Computed properties of Ba4RhAsBrCl (P2/m)

This crystal was modelled from Ba4RhAsBr2 (P2/m) by replacing 50% of the Br by Cl in an ordered pattern.

Method
Structure relaxed by r2SCAN in our DFT code. Also run on that structure: G0W0@r2SCAN (VASP). Relaxed separately: PBEsol (our DFT code).

Computing times, on virtual CPUs of a shared AMD EPYC server
Method | k-points | One run
r2SCAN (our DFT code) | 4×6×4 | 86 s on 1 CPU
PBEsol (our DFT code) | 4×6×4 | 56 s on 1 CPU
r2SCAN+D3(BJ) (our DFT code) | 4×6×4 | 47 s on 1 CPU
HSE06 (VASP) | 2×3×2 | not given
sX-LDA (VASP) | 2×3×2 | not given
G0W0@r2SCAN (VASP) | 2×4×2 | not given
evGW@r2SCAN (VASP) | 2×4×2 | not given
One run is the wall time to compute the 8-atom cell from scratch, at fixed geometry with those k-points, plus any analysis of its bands, orbitals and charges, which differs between methods.

The G0W0@r2SCAN gap is rough, as its basis and k-mesh aren't fully converged. The formation energy's elemental references include the Br2 molecule.

Structure
data_Ba4RhAsBrCl
_symmetry_space_group_name_H-M 'P2/m'
_symmetry_Int_Tables_number 10
_cell_length_a 8.01
_cell_length_b 4.637
_cell_length_c 8.196
_cell_angle_alpha 90
_cell_angle_beta 109.05
_cell_angle_gamma 90
loop_
_atom_site_label
_atom_site_fract_x
_atom_site_fract_y
_atom_site_fract_z
As1 0.5 0.5 0
Cl1 0 0.5 0.5
Br1 0.5 0 0.5
Rh1 0 0 0
Ba1 0.7545 0 0.2178
Ba2 0.2303 0.5 0.2146

Properties
Band gap (eV): r2SCAN gives 1.08, G0W0@r2SCAN gives 1.58, PBEsol gives 0.77
Formation energy (eV/atom): r2SCAN gives −1.596, PBEsol gives −1.373
Volume per atom (Å³): r2SCAN gives 35.98, PBEsol gives 34.27
Bulk modulus (GPa): PBEsol gives 31
Harmonic-mean electron mass (m_e): r2SCAN gives 0.488, PBEsol gives 0.411
Shear modulus (GPa): PBEsol gives 16

In r2SCAN the gap is indirect. evGW@r2SCAN tends to overestimate gaps. The self-consistent evGW@r2SCAN in the program VASP gives a band gap of 1.55 eV.

Stability
At 0 K, r2SCAN finds no imaginary vibration at the zone centre.